Crystal record: Ti2FeH2 (I4/mmm)

Ti2FeH2 was built from Ti2CuH2 (I4/mmm) by replacing Cu by Ni, then replacing Ni by Fe.

Method
Structure relaxed by r2SCAN in our DFT code. Relaxed separately: the hybrid HSE06 (our DFT code), PBEsol (our DFT code) and the machine-learned potential PET-OMat-S.

Computing times, on virtual CPUs of a shared AMD EPYC server
Method | k-points | One run
r2SCAN (our DFT code) | 13×13×13 | 37 s on 1 CPU
r2SCAN (VASP) | 13×13×13 | not given
PBEsol (our DFT code) | 13×13×13 | 30 s on 1 CPU
r2SCAN+SOC (VASP) | 13×13×13 | not given
r2SCAN (our DFT code, second run) | 13×13×13 | 26 s on 1 CPU
MS-PBEl (VASP) | 13×13×13 | not given
HSE06 (our DFT code) | 11×11×11 | 26 s on 6 CPUs
HISS (our DFT code) | 11×11×11 | 41 s on 6 CPUs
HSE06 (VASP) | 10×10×10 | not given
RPA@PBEsol (VASP) | n/a | not given
PET-OMat-S | n/a | under 1 s on 1 CPU
One run is the wall time to compute the 5-atom cell from scratch, at fixed geometry with those k-points, plus any analysis of its bands, orbitals and charges, which differs between methods. HSE06 (VASP) takes its exact exchange from every second k-point along each axis. The RPA's time for a cell covers about twenty starts of its program, on the primitive cell and several k-meshes, which count as one run.

The properties listed below are for a state with no moment on Fe. HSE06 tends to make a metal's bands too wide and its moments too large, so a GGA is often nearer to measurement. The density of states is a broadened average over interpolated bands, and can be 20% or more from the value at the Fermi level itself.

Properties
Property | r2SCAN | HSE06 | PBEsol | PET-OMat-S
Formation energy (eV/atom) | −0.362 | −0.247 | −0.495 | −0.414
Volume per atom (Å³) | 9.36 | 9.24 | 9.17 | 9.57
Bulk modulus (GPa) | n/a | 186 | 181 | 162
Density of states at E_F (states/eV per atom) | 0.24 | 0.15 | 0.28 | n/a
Shear modulus (GPa) | n/a | 111 | 85 | 69
Debye temperature from elasticity (K) | n/a | 706 | 620 | 564
Highest phonon at Γ (cm⁻¹) | 1313 | 1323 | 1308 | 1292

It has no band gap in r2SCAN, and the states at the Fermi level are mainly Ti d. It has none in HSE06 or HISS either.

Stability
At 0 K, r2SCAN finds no imaginary vibration at the zone centre. The RPA's numerical error is about 5 meV per atom in a crystal with a clear gap and 15 in one without (40 in a magnetic metal), or at times three times that, so it doesn't resolve smaller differences. Its formation energies count from magnetic elements whose own energies can be 0.1 to 0.2 eV per atom off. In RPA@PBEsol (VASP), at the r2SCAN geometry and so with some strain energy, this crystal's formation energy from the elements is −0.373 eV/atom.

Structure
The crystal is tetragonal (I4/mmm). Its primitive cell in fractional coordinates:
a, b, c = 2.911, 2.911, 5.894 Å; α, β, γ = 104.3°, 75.7°, 90°
H 0.75 0.75 0.5
H 0.25 0.25 0.5
Ti 0.3631 0.6369 0.2737
Ti 0.6369 0.3631 0.7263
Fe 0 0 0